Relaxed structures: RbK4CuSb2

In RbK4CuSb2, every Cu atom was replaced by Ag or Au. Each began in the structure of RbK4CuSb2, and the atoms and the lattice relaxed within its symmetry.

RbK4CuSb2 (R-3m), relaxed in PBEsol (VASP):
{"group": "R-3m", "cell": {"a": 5.922, "c": 28.075}, "sites": [["Cu", "3b", 0, 0, 0.5], ["K", "6c", 0, 0, 0.1358], ["K", "6c", 0, 0, 0.2822], ["Rb", "3a", 0, 0, 0], ["Sb", "6c", 0, 0, 0.412]]}

RbK4CuSb2 (R-3m), relaxed in PBEsol+D4+SOC (our DFT code):
{"group": "R-3m", "cell": {"a": 5.867, "c": 27.845}, "sites": [["Cu", "3b", 0, 0, 0.5], ["K", "6c", 0, 0, 0.1361], ["K", "6c", 0, 0, 0.2822], ["Rb", "3a", 0, 0, 0], ["Sb", "6c", 0, 0, 0.4116]]}

RbK4CuSb2 (R-3m), relaxed in vdW-DF3-opt1 (Quantum ESPRESSO):
{"group": "R-3m", "cell": {"a": 5.861, "c": 27.889}, "sites": [["Cu", "3b", 0, 0, 0.5], ["K", "6c", 0, 0, 0.1363], ["K", "6c", 0, 0, 0.2823], ["Rb", "3a", 0, 0, 0], ["Sb", "6c", 0, 0, 0.4113]]}

RbK4CuSb2 (R-3m), relaxed in PBEsol+D3 (SIESTA):
{"group": "R-3m", "cell": {"a": 5.862, "c": 27.805}, "sites": [["Cu", "3b", 0, 0, 0.5], ["K", "6c", 0, 0, 0.1373], ["K", "6c", 0, 0, 0.2816], ["Rb", "3a", 0, 0, 0], ["Sb", "6c", 0, 0, 0.4108]]}

RbK4AgSb2 (R-3m), relaxed in PBEsol (VASP):
{"group": "R-3m", "cell": {"a": 5.948, "c": 28.937}, "sites": [["Ag", "3b", 0, 0, 0.5], ["K", "6c", 0, 0, 0.1311], ["K", "6c", 0, 0, 0.2819], ["Rb", "3a", 0, 0, 0], ["Sb", "6c", 0, 0, 0.4086]]}

RbK4AgSb2 (R-3m), relaxed in r2SCAN (our DFT code):
{"group": "R-3m", "cell": {"a": 5.994, "c": 29.282}, "sites": [["Ag", "3b", 0, 0, 0.5], ["K", "6c", 0, 0, 0.131], ["K", "6c", 0, 0, 0.2827], ["Rb", "3a", 0, 0, 0], ["Sb", "6c", 0, 0, 0.4089]]}

RbK4AgSb2 (R-3m), relaxed in PBEsol+D4+SOC (our DFT code):
{"group": "R-3m", "cell": {"a": 5.893, "c": 28.7}, "sites": [["Ag", "3b", 0, 0, 0.5], ["K", "6c", 0, 0, 0.1313], ["K", "6c", 0, 0, 0.2819], ["Rb", "3a", 0, 0, 0], ["Sb", "6c", 0, 0, 0.4081]]}

RbK4AgSb2 (R-3m), relaxed in vdW-DF3-opt1 (Quantum ESPRESSO):
{"group": "R-3m", "cell": {"a": 5.893, "c": 28.819}, "sites": [["Ag", "3b", 0, 0, 0.5], ["K", "6c", 0, 0, 0.1311], ["K", "6c", 0, 0, 0.282], ["Rb", "3a", 0, 0, 0], ["Sb", "6c", 0, 0, 0.4077]]}

RbK4AuSb2 (R-3m), relaxed in PBEsol (VASP):
{"group": "R-3m", "cell": {"a": 5.927, "c": 28.765}, "sites": [["Au", "3b", 0, 0, 0.5], ["K", "6c", 0, 0, 0.1331], ["K", "6c", 0, 0, 0.2819], ["Rb", "3a", 0, 0, 0], ["Sb", "6c", 0, 0, 0.4085]]}

RbK4AuSb2 (R-3m), relaxed in PBEsol+D4+SOC (our DFT code):
{"group": "R-3m", "cell": {"a": 5.872, "c": 28.472}, "sites": [["Au", "3b", 0, 0, 0.5], ["K", "6c", 0, 0, 0.1335], ["K", "6c", 0, 0, 0.2818], ["Rb", "3a", 0, 0, 0], ["Sb", "6c", 0, 0, 0.408]]}

RbK4AuSb2 (R-3m), relaxed in vdW-DF3-opt1 (Quantum ESPRESSO):
{"group": "R-3m", "cell": {"a": 5.873, "c": 28.669}, "sites": [["Au", "3b", 0, 0, 0.5], ["K", "6c", 0, 0, 0.1331], ["K", "6c", 0, 0, 0.2819], ["Rb", "3a", 0, 0, 0], ["Sb", "6c", 0, 0, 0.4076]]}

RbK4AuSb2 (R-3m), relaxed in PBEsol+D3 (SIESTA):
{"group": "R-3m", "cell": {"a": 5.861, "c": 28.55}, "sites": [["Au", "3b", 0, 0, 0.5], ["K", "6c", 0, 0, 0.1346], ["K", "6c", 0, 0, 0.2815], ["Rb", "3a", 0, 0, 0], ["Sb", "6c", 0, 0, 0.4071]]}
